Relaxed structures: In2GaAlP4

One point defect at a time was put into In2GaAlP4: In-on-Al antisite; P vacancy (next to 1 Ga and 3 In); In-on-P antisite (next to 1 Al, 2 Ga and 1 In). The perfect cell has 32 atoms. Its lattice was held, and the atoms relaxed.

In2GaAlP4 (Pc), relaxed in r2SCAN+D3(BJ)-ATM:
{"group": "Pc", "cell": {"a": 6.953, "b": 8.011, "c": 6.93, "beta": 109.36}, "sites": [["Al", "2a", 0.0003, 0.1251, 0.0005], ["Ga", "2a", 0.9999, 0.3754, 0.4998], ["In", "2a", 0.4978, 0.3751, 0.9988], ["In", "2a", 0.4979, 0.1251, 0.4994], ["P", "2a", 0.1096, 0.1251, 0.3703], ["P", "2a", 0.1097, 0.375, 0.8698], ["P", "2a", 0.6421, 0.3749, 0.3804], ["P", "2a", 0.6427, 0.125, 0.881]]}

In2GaAlP4 (Pc), relaxed in PBE0:
{"group": "Pc", "cell": {"a": 6.976, "b": 8.028, "c": 6.951, "beta": 109.42}, "sites": [["Al", "2a", 0.0001, 0.125, 0.0002], ["Ga", "2a", 0.9996, 0.3752, 0.4998], ["In", "2a", 0.4981, 0.375, 0.9991], ["In", "2a", 0.4982, 0.1249, 0.4996], ["P", "2a", 0.1103, 0.1248, 0.3701], ["P", "2a", 0.1105, 0.3747, 0.8702], ["P", "2a", 0.641, 0.3749, 0.3802], ["P", "2a", 0.6422, 0.125, 0.8808]]}

In2GaAlP4 (Pc), relaxed in HSE06:
{"group": "Pc", "cell": {"a": 6.98, "b": 8.036, "c": 6.956, "beta": 109.39}, "sites": [["Al", "2a", 0.0001, 0.125, 0.0002], ["Ga", "2a", 0.9996, 0.3752, 0.4998], ["In", "2a", 0.4981, 0.3749, 0.9991], ["In", "2a", 0.4982, 0.1249, 0.4996], ["P", "2a", 0.1102, 0.1247, 0.37], ["P", "2a", 0.1104, 0.3747, 0.8703], ["P", "2a", 0.641, 0.3749, 0.3802], ["P", "2a", 0.6423, 0.125, 0.8808]]}

A neutral In-on-Al antisite in In2GaAlP4 (Pc), 32-atom cell, relaxed in r2SCAN:
32
Lattice="4.6673 0 6.5657 -2.3114 8.0377 6.5585 -2.3114 -8.0377 6.5585" pbc="T T T"
P -0.123 1.007 2.449
Ga -1.153 3.015 3.274
P -1.238 -5.047 5.691
P -1.245 -1.006 5.707
P -1.239 3.036 5.691
P 2.44 1.008 5.787
Ga -2.296 -3.04 6.524
Al -2.294 1.027 6.529
In 1.163 -1.005 6.557
In 1.164 3.023 6.555
P -2.32 -3.122 8.927
P -2.32 1.117 8.931
P -2.431 5.023 9.004
P 1.304 -5.052 9.055
P 1.29 -1.004 9.058
P 1.303 3.042 9.055
In -0.032 -7.013 9.847
In 0.053 -3.036 9.831
In -3.449 -1.005 9.839
In 0.052 1.026 9.835
Ga -3.464 3.021 9.833
In -0.03 5.004 9.845
Al 3.501 -1.006 9.854
P 0.14 -3.013 12.333
P 0.143 1.002 12.338
P 0.127 5.02 12.344
P -3.575 -1.005 12.398
In -1.141 -1.006 13.112
In -1.146 3.006 13.114
Al 2.338 -7.021 13.158
Ga 2.338 5.009 13.155
P -1.151 -1.004 15.594

A neutral In-on-Al antisite in In2GaAlP4 (Pc), 32-atom cell, relaxed in PBEsol:
32
Lattice="4.6454 0 6.5421 -2.3045 8.0127 6.5378 -2.3045 -8.0127 6.5378" pbc="T T T"
P -0.125 1.008 2.442
Ga -1.148 3.009 3.266
P -1.235 -5.029 5.672
P -1.243 -1.007 5.693
P -1.236 3.03 5.672
P 2.426 1.005 5.765
Ga -2.287 -3.032 6.506
In 1.155 -1.003 6.534
Al -2.283 1.024 6.51
In 1.156 3.013 6.532
P -2.314 -3.109 8.9
P -2.314 1.112 8.906
P 1.293 -5.037 9.024
P 1.279 -1.001 9.027
P 1.293 3.033 9.024
P -2.425 5.004 8.973
In -0.037 -6.991 9.813
In 0.048 -3.027 9.798
In -3.438 -1.001 9.808
Al 3.488 -1.003 9.822
In 0.048 1.023 9.803
Ga -3.451 3.01 9.804
In -0.036 4.988 9.811
P 0.133 -3.004 12.293
P 0.135 0.999 12.297
P 0.12 5.004 12.302
P -3.566 -1.005 12.355
Al 2.328 -6.998 13.114
In -1.143 -1.004 13.068
In -1.148 2.998 13.07
Ga 2.325 4.993 13.111
P -1.153 -1.001 15.543

A neutral In-on-Al antisite in In2GaAlP4 (Pc), 32-atom cell, relaxed in r2SCAN+D3(BJ)-ATM:
32
Lattice="4.6491 0 6.5422 -2.3035 8.0111 6.5359 -2.3035 -8.0111 6.5359" pbc="T T T"
P -0.125 1.004 2.44
Ga -1.148 3.006 3.263
P -1.235 -5.031 5.671
P -1.243 -1.003 5.689
P -1.236 3.028 5.671
P 2.432 1.005 5.768
Ga -2.287 -3.031 6.502
In 1.157 -1.002 6.533
Al -2.285 1.024 6.506
In 1.157 3.013 6.532
P -2.312 -3.112 8.896
P -2.313 1.114 8.899
P 1.299 -5.036 9.024
P 1.285 -1.001 9.027
P 1.298 3.032 9.024
P -2.424 5.005 8.973
In -0.035 -6.989 9.812
In 0.051 -3.027 9.796
In -3.436 -1.001 9.805
Al 3.488 -1.003 9.819
In 0.05 1.024 9.8
Ga -3.451 3.011 9.8
In -0.033 4.987 9.81
P 0.139 -3.004 12.291
P 0.142 0.999 12.295
P 0.127 5.003 12.302
P -3.565 -1.002 12.355
Al 2.329 -6.998 13.113
In -1.14 -1.004 13.065
In -1.145 2.997 13.068
Ga 2.329 4.993 13.11
P -1.147 -1 15.541

A neutral In-on-Al antisite in In2GaAlP4 (Pc), 32-atom cell, relaxed in PBE0:
32
Lattice="4.6616 0 6.5579 -2.3139 8.0282 6.5546 -2.3139 -8.0282 6.5546" pbc="T T T"
P -0.119 1.004 2.443
Ga -1.154 3.01 3.272
P -1.238 -5.041 5.69
P -1.245 -1.004 5.701
P -1.239 3.03 5.69
P 2.435 1.007 5.781
Ga -2.3 -3.035 6.523
Al -2.296 1.025 6.525
In 1.16 -1.003 6.552
In 1.161 3.017 6.551
P -2.324 -3.111 8.927
P -2.323 1.109 8.925
P 1.291 -5.045 9.047
P 1.291 3.037 9.047
P -2.431 5.018 8.999
P 1.283 -1.003 9.051
In -0.036 -7.007 9.839
In 0.046 -3.031 9.825
In -3.455 -1.001 9.831
Al 3.496 -1.004 9.841
In 0.045 1.024 9.828
Ga -3.467 3.016 9.827
In -0.035 5 9.838
P 0.127 -3.01 12.323
P 0.135 1.001 12.327
P 0.114 5.014 12.333
P -3.575 -1.002 12.383
Al 2.332 -7.014 13.144
In -1.147 -1.004 13.104
In -1.152 3.002 13.106
Ga 2.33 5.005 13.143
P -1.157 -1.003 15.582

A neutral In-on-Al antisite in In2GaAlP4 (Pc), 32-atom cell, relaxed in HSE06:
32
Lattice="4.6662 0 6.5642 -2.3143 8.0359 6.5595 -2.3143 -8.0359 6.5595" pbc="T T T"
P -0.119 1.004 2.445
Ga -1.154 3.012 3.275
P -1.238 -5.046 5.695
P -1.244 -1.004 5.705
P -1.239 3.032 5.695
P 2.438 1.008 5.786
Ga -2.3 -3.038 6.528
Al -2.296 1.026 6.529
In 1.162 -1.003 6.558
In 1.163 3.02 6.556
P -2.324 -3.114 8.934
P -2.322 1.11 8.93
P -2.432 5.024 9.007
P 1.294 -5.05 9.055
P 1.287 -1.004 9.058
P 1.294 3.04 9.055
In -0.035 -7.014 9.847
In 0.048 -3.034 9.832
In -3.455 -1.002 9.839
In 0.048 1.025 9.836
Ga -3.468 3.018 9.834
In -0.033 5.005 9.846
Al 3.5 -1.004 9.85
P 0.13 -3.013 12.333
P 0.138 1.002 12.337
P 0.116 5.019 12.343
P -3.576 -1.002 12.393
In -1.146 -1.004 13.114
In -1.15 3.004 13.116
Al 2.336 -7.021 13.156
Ga 2.334 5.01 13.155
P -1.154 -1.004 15.595

A neutral P vacancy (next to 1 Ga and 3 In) in In2GaAlP4 (Pc), 32-atom cell, relaxed in r2SCAN:
31
Lattice="4.6673 0 6.5657 -2.3114 8.0377 6.5585 -2.3114 -8.0377 6.5585" pbc="T T T"
P -0.102 0.986 2.432
P -1.224 -5.057 5.72
P -1.264 -1.034 5.727
P -1.189 3.025 5.703
P 2.414 1.08 5.772
In 1.349 3.353 6.395
In 1.155 -0.991 6.628
Al -2.304 1.012 6.559
Ga -2.182 -3.072 6.657
P 1.311 3.063 8.945
P -2.397 -3.02 9.026
P -2.419 1.017 8.984
P -2.407 5.023 8.974
P 1.214 -4.92 9.191
P 1.234 -1.047 9.159
In 0.034 -7.074 9.79
In 0.021 1.07 9.802
Ga 3.489 3.011 9.848
In 0.016 5.035 9.819
Al 3.495 -1.02 9.854
In -0.095 -2.951 10.247
P -3.585 -1.029 12.219
P 0.123 0.937 12.333
P 0.107 5.018 12.335
In -1.065 -1.316 12.852
Al 2.337 -7.057 13.127
Ga 2.342 5.003 13.095
In -1.14 2.992 13.208
P -1.019 -1.044 15.426
Al 1.151 -1.009 16.358
Ga 1.178 3.029 16.406

A neutral P vacancy (next to 1 Ga and 3 In) in In2GaAlP4 (Pc), 32-atom cell, relaxed in PBEsol:
31
Lattice="4.6454 0 6.5421 -2.3045 8.0127 6.5378 -2.3045 -8.0127 6.5378" pbc="T T T"
P -0.102 0.987 2.427
P -1.231 -5.043 5.701
P -1.271 -1.033 5.713
P -1.172 3.024 5.689
P 2.397 1.074 5.75
In 1.361 3.355 6.362
Al -2.292 1.017 6.537
Ga -2.212 -3.065 6.627
In 1.139 -0.991 6.609
P 1.306 3.057 8.904
P -2.398 5.004 8.946
P -2.388 -3.015 8.998
P -2.412 1.016 8.957
P 1.218 -1.046 9.132
P 1.202 -4.904 9.162
In 0.032 -7.057 9.756
Al 3.479 -1.017 9.822
In 0.019 1.073 9.766
Ga 3.473 3.004 9.821
In 0.016 5.019 9.785
In -0.1 -2.946 10.223
P -3.566 -1.035 12.184
P 0.112 0.939 12.289
P 0.103 5.004 12.295
In -1.054 -1.313 12.802
Al 2.325 -7.043 13.084
Ga 2.333 4.985 13.056
In -1.15 2.988 13.166
P -1.02 -1.042 15.367
Al 1.143 -1.009 16.307
Ga 1.167 3.019 16.353

A neutral P vacancy (next to 1 Ga and 3 In) in In2GaAlP4 (Pc), 32-atom cell, relaxed in r2SCAN+D3(BJ)-ATM:
31
Lattice="4.6491 0 6.5422 -2.3035 8.0111 6.5359 -2.3035 -8.0111 6.5359" pbc="T T T"
P -0.103 0.983 2.424
P -1.226 -5.041 5.7
P -1.268 -1.031 5.708
P -1.178 3.019 5.686
P 2.404 1.078 5.751
In 1.358 3.354 6.369
Al -2.294 1.013 6.536
Ga -2.198 -3.064 6.628
In 1.143 -0.987 6.604
P 1.309 3.056 8.911
P -2.398 5.006 8.945
P -2.391 -3.011 8.992
P -2.412 1.014 8.953
P 1.228 -1.041 9.128
P 1.208 -4.906 9.162
In 0.032 -7.055 9.754
Al 3.481 -1.017 9.821
In 0.02 1.072 9.767
Ga 3.477 3.002 9.816
In 0.016 5.02 9.786
In -0.096 -2.942 10.208
P -3.568 -1.029 12.178
P 0.12 0.932 12.291
P 0.105 5.002 12.296
In -1.053 -1.324 12.8
Al 2.329 -7.038 13.08
Ga 2.334 4.987 13.051
In -1.142 2.982 13.163
P -1.014 -1.042 15.367
Al 1.145 -1.007 16.303
Ga 1.172 3.019 16.35

A neutral P vacancy (next to 1 Ga and 3 In) in In2GaAlP4 (Pc), 32-atom cell, relaxed in HSE06:
31
Lattice="4.6662 0 6.5642 -2.3143 8.0359 6.5595 -2.3143 -8.0359 6.5595" pbc="T T T"
P -0.096 0.983 2.428
P -1.233 -5.058 5.725
P -1.27 -1.031 5.73
P -1.172 3.03 5.707
P 2.434 1.053 5.761
In 1.363 3.303 6.407
Ga -2.293 -3.076 6.628
In 1.141 -0.996 6.629
Al -2.294 1.011 6.557
P -2.407 -3.017 9.016
P -2.414 1.011 8.983
P 1.31 3.065 8.953
P -2.409 5.025 8.98
P 1.21 -4.926 9.189
P 1.235 -1.046 9.16
In 0.031 -7.074 9.785
In 0.019 1.066 9.802
Ga 3.499 3.016 9.848
In 0.012 5.037 9.823
Al 3.494 -1.016 9.862
In -0.115 -2.953 10.223
P -3.575 -1.029 12.22
P 0.13 0.959 12.333
P 0.101 5.022 12.341
In -1.067 -1.26 12.867
Al 2.346 -7.059 13.122
Ga 2.344 5.005 13.101
In -1.156 3.005 13.21
P -1.022 -1.045 15.436
Al 1.154 -1.014 16.358
Ga 1.173 3.021 16.411

A neutral In-on-P antisite (next to 1 Al, 2 Ga and 1 In) in In2GaAlP4 (Pc), 32-atom cell, spin-polarized, relaxed in r2SCAN:
32
Lattice="4.6673 0 6.5657 -2.3114 8.0377 6.5585 -2.3114 -8.0377 6.5585" pbc="T T T"
P -0.1 1.035 2.422
Al -1.093 -0.982 3.21
P -1.214 -5.044 5.608
P -1.203 -0.965 5.598
P 2.458 1.012 5.769
P -1.274 2.964 5.813
Ga -2.201 -2.993 6.368
In 1.173 -1.002 6.531
In 1.171 3.001 6.572
P 1.328 -5.038 9.036
In -2.486 -3.046 8.953
P 1.354 -0.972 9.028
P -2.421 0.978 8.979
P -2.383 5.022 8.979
P 1.232 2.957 9.081
In -0.02 -6.989 9.831
In -0.031 0.947 9.839
Ga -3.423 3.008 9.774
In 0.014 5 9.841
In 0.156 -2.989 9.857
Ga 3.398 2.896 9.992
P 0.133 0.993 12.335
P 0.136 5.019 12.337
P 0.156 -3.022 12.359
P -3.576 -0.974 12.38
Al 2.347 -6.974 13.147
In -1.128 -1.007 13.128
Al 2.341 0.949 13.138
In -1.148 3.011 13.094
Ga 2.343 5.005 13.145
P -1.062 -0.993 15.639
Al 1.07 -0.807 16.576

A neutral In-on-P antisite (next to 1 Al, 2 Ga and 1 In) in In2GaAlP4 (Pc), 32-atom cell, spin-polarized, relaxed in PBEsol (doubtful):
32
Lattice="4.6454 0 6.5421 -2.3045 8.0127 6.5378 -2.3045 -8.0127 6.5378" pbc="T T T"
P -0.078 1.037 2.41
Al -1.078 -0.969 3.195
P -1.215 -5.022 5.589
P -1.204 -0.958 5.576
P 2.442 1.002 5.746
P -1.274 2.946 5.786
Ga -2.197 -2.977 6.341
In 1.159 -1.003 6.508
Al -2.31 -6.949 6.561
In 1.154 2.981 6.551
In -2.499 -3.026 8.913
P -2.375 5.01 8.944
P 1.305 -5.007 9.009
P 1.347 -0.964 8.997
P -2.429 0.985 8.951
P 1.222 2.929 9.049
Ga -3.418 3.016 9.745
In -0.005 -6.979 9.795
In 0.132 -2.955 9.833
In -0.053 0.941 9.801
In 0.013 4.972 9.804
Ga 3.391 2.901 9.946
P 0.143 -3.022 12.323
P 0.115 0.987 12.29
P 0.131 5.001 12.295
P -3.562 -0.978 12.359
In -1.125 -1.009 13.098
Al 2.32 0.943 13.094
In -1.154 3.002 13.052
Ga 2.332 4.979 13.098
P -1.033 -1.012 15.6
Al 1.095 -0.8 16.541

A neutral In-on-P antisite (next to 1 Al, 2 Ga and 1 In) in In2GaAlP4 (Pc), 32-atom cell, spin-polarized, relaxed in r2SCAN+D3(BJ)-ATM:
32
Lattice="4.6491 0 6.5422 -2.3035 8.0111 6.5359 -2.3035 -8.0111 6.5359" pbc="T T T"
P -0.1 1.036 2.415
Al -1.09 -0.978 3.199
P -1.211 -5.025 5.588
P -1.199 -0.959 5.577
P 2.447 1.01 5.749
P -1.27 2.951 5.796
Ga -2.188 -2.981 6.345
In 1.166 -0.998 6.506
In 1.165 2.993 6.548
In -2.481 -3.034 8.918
P -2.377 5.006 8.945
P 1.323 -5.021 9.003
P 1.347 -0.969 8.996
P -2.413 0.971 8.95
P 1.228 2.948 9.05
Ga -3.409 2.997 9.74
In -0.023 -6.967 9.796
In 0.151 -2.981 9.82
In -0.034 0.945 9.804
In 0.011 4.983 9.806
Ga 3.383 2.885 9.963
P 0.158 -3.013 12.314
P -3.564 -0.972 12.34
P 0.132 0.988 12.292
P 0.137 5.003 12.295
In -1.146 3.001 13.045
Al 2.336 -6.95 13.101
In -1.125 -1.007 13.082
Al 2.331 0.944 13.095
Ga 2.335 4.987 13.097
P -1.06 -0.99 15.586
Al 1.064 -0.805 16.52

A neutral In-on-P antisite (next to 1 Al, 2 Ga and 1 In) in In2GaAlP4 (Pc), 32-atom cell, spin-polarized, relaxed in PBE0:
32
Lattice="4.6616 0 6.5579 -2.3139 8.0282 6.5546 -2.3139 -8.0282 6.5546" pbc="T T T"
P -0.101 1.039 2.423
Al -1.091 -0.978 3.206
P -1.209 -5.038 5.613
P -1.193 -0.95 5.591
P 2.452 1.016 5.762
P -1.274 2.954 5.817
Ga -2.19 -2.975 6.353
In 1.173 -0.996 6.528
In 1.166 2.998 6.568
In -2.479 -3.065 8.948
P 1.326 -5.036 9.029
P 1.355 -0.966 9.02
P -2.422 0.969 8.974
P -2.386 5.014 8.97
P 1.204 2.946 9.071
In -0.03 -6.978 9.825
In 0.171 -2.983 9.841
In -0.041 0.937 9.835
Ga -3.423 2.998 9.773
In 0.006 4.99 9.835
Ga 3.366 2.899 9.988
P 0.149 -3.018 12.348
P 0.124 0.991 12.326
P 0.126 5.016 12.328
P -3.577 -0.973 12.368
Al 2.338 -6.966 13.135
In -1.133 -1.006 13.115
Al 2.33 0.948 13.126
In -1.151 3.009 13.088
Ga 2.336 4.997 13.129
P -1.085 -0.995 15.623
Al 1.038 -0.8 16.559

A neutral In-on-P antisite (next to 1 Al, 2 Ga and 1 In) in In2GaAlP4 (Pc), 32-atom cell, spin-polarized, relaxed in HSE06:
32
Lattice="4.6662 0 6.5642 -2.3143 8.0359 6.5595 -2.3143 -8.0359 6.5595" pbc="T T T"
P -0.101 1.041 2.424
Al -1.092 -0.978 3.209
P -1.209 -5.045 5.616
P -1.194 -0.951 5.596
P 2.455 1.016 5.767
P -1.274 2.957 5.823
Ga -2.19 -2.98 6.359
In 1.175 -0.997 6.533
In 1.17 3.002 6.572
P 1.33 -5.042 9.035
In -2.481 -3.064 8.956
P 1.358 -0.967 9.027
P -2.422 0.967 8.981
P -2.386 5.02 8.978
P 1.208 2.951 9.078
In -0.028 -6.984 9.833
In 0.174 -2.987 9.848
In -0.038 0.939 9.842
Ga -3.423 2.999 9.779
In 0.008 4.997 9.843
Ga 3.37 2.9 9.999
P 0.128 0.992 12.335
P 0.129 5.021 12.338
P 0.152 -3.021 12.356
P -3.578 -0.972 12.379
Al 2.342 -6.972 13.146
In -1.131 -1.007 13.126
Al 2.335 0.948 13.138
In -1.149 3.011 13.098
Ga 2.34 5.003 13.141
P -1.082 -0.994 15.636
Al 1.042 -0.803 16.575
